TiW2Pt (P4/mmm)

TiW2Pt was modelled from TiW2Al (P4/mmm; itself made from TiCo2Al by substitution) by replacing Al by Pt.

Method
The DFT code relaxed the cell in PBEsol, with the DFT code's soft PAW datasets, plane waves to 420 eV, Gaussian smearing of 0.1 eV. A copy was also relaxed with the machine-learned potential MACE-MPA-0.

Computing times, on virtual CPUs of a shared Intel Xeon (Granite Rapids) server
Method | k-points | One run
PBEsol | 11×11×6 | 20 s on 1 CPU
MACE-MPA-0 | n/a | under 1 s on 1 CPU
One run is the wall time to compute the 4-atom cell from scratch, at fixed geometry with those k-points, plus any analysis of its bands, orbitals and charges, which differs between methods.

A machine-learned potential finds that this structure, once disturbed, distorts and gains at least 47 meV per atom. PBEsol: This metal's shear constants change too much with the k-mesh or smearing to give. The plasma energy is the unscreened one, from the bands' slopes on the Fermi surface, which was sampled on a fine grid of its own, and not on the k-mesh. It is not the plasmon's energy, which is shifted by transitions between bands. Among metals that have been measured, Drude fits to optical data mostly come within 10% of such values for simple and noble metals. They are up to about 40% lower for transition metals and their compounds, and lower still for strongly correlated ones. The mean over directions is a root mean square. Spin-orbit coupling can matter with Pt and W: in tests on metals with 5d elements, it lowered the plasma energy by 5% typically and 17% at most. The product ρλ of resistivity and mean free path follows from the Fermi surface alone, which was sampled on a fine grid of its own, and not on the k-mesh. It assumes one mean free path λ for all electrons, and gives neither ρ nor λ by itself. The smaller it is, the less resistivity a thin film's or wire's surfaces add. As a guide to real films it is rough: among metals that have been measured, fits to resistivity against thickness match it for some, and are larger for most, at times tenfold. The mean over directions is a harmonic one. Spin-orbit coupling can matter with Pt and W: in tests on W and Pt, it raised ρλ by 10 to 25%.

Structure
The crystal is tetragonal (P4/mmm). Its primitive cell in POSCAR format:
TiW2Pt
1.0
3.2469 0 0
0 3.2469 0
0 0 5.8517
Pt Ti W
1 1 2
Direct
0 0 0
0 0 0.5
0.5 0.5 0.2559
0.5 0.5 0.7441

Properties
Method | Formation energy (eV/atom) | Volume per atom (Å³) | Drude plasma energy (mean over directions), in eV | Resistivity times mean free path, ρλ (mean over directions), in 10⁻¹⁶ Ω m²
PBEsol | 0.030 | 15.42 | 5.39 | 7.84
MACE-MPA-0 | −0.032 | 15.75 | n/a | n/a

It has no band gap in PBEsol. The force field EAM has no result, as it relaxes the parent to another structure.

Stability
At 0 K, PBEsol finds no imaginary vibration at the zone centre, though MACE-MPA-0 finds it unstable, with imaginary vibration in a supercell of 16 atoms (down to 69i cm⁻¹). In PBEsol it is unstable against its elements.